Tetragonal MgSn3O4 from first principles

The starting structure is that of SnO (P4/nmm), with 1/4 of the Sn replaced by Mg in one ordered arrangement.

Method
rev-vdW-DF2: plane-wave DFT (VASP), gave the structure
HSE06@PBE: hybrid DFT (GPAW), at the rev-vdW-DF2 geometry
LAK: meta-GGA DFT (VASP), at the rev-vdW-DF2 geometry

Computing times, on virtual CPUs of a shared server
Method | k-points | One run
rev-vdW-DF2 (VASP) | 7×7×3 | not given
LAK (VASP) | 7×7×3 | not given
HSE06@PBE (GPAW) | 4×4×2 | 2.6 min on 4 CPUs
One run is the wall time to compute the 8-atom cell from scratch, at fixed geometry with those k-points, plus any analysis of its bands, orbitals and charges, which differs between methods.

A machine-learned potential finds that this structure, once disturbed, distorts and gains at least 28 meV per atom. In rev-vdW-DF2, the valence edge lies off the points of symmetry and was only roughly located, which at times puts the hole mass 10% or more off.

Properties
Property | Method and value
Band gap (eV) | rev-vdW-DF2 gives 1.21, HSE06@PBE gives 1.71, LAK gives 1.41
Formation energy (eV/atom) | rev-vdW-DF2 gives −1.690
Volume per atom (Å³) | rev-vdW-DF2 gives 17.92
Harmonic-mean electron mass (m_e) | rev-vdW-DF2 gives 0.494, LAK gives 0.488
Harmonic-mean hole mass (m_e) | rev-vdW-DF2 gives 1.03, LAK gives 0.86

In rev-vdW-DF2 the gap is indirect; the valence edge is mainly O p and Sn s; the conduction edge is mainly Sn p.

Structure
The crystal is tetragonal (P4mm). Its primitive cell in extended XYZ format, in Å:
8
Lattice="3.8697 0 0 0 3.8697 0 0 0 9.5751" pbc="T T T"
O 1.935 0 9.497
O 0 1.935 9.497
O 1.935 0 4.721
O 0 1.935 4.721
Mg 1.935 1.935 9.045
Sn 0 0 1.021
Sn 1.935 1.935 3.527
Sn 0 0 5.847

Mg has 4 O at 1.99 Å; Sn has 4 O at 2.23 to 2.27 Å.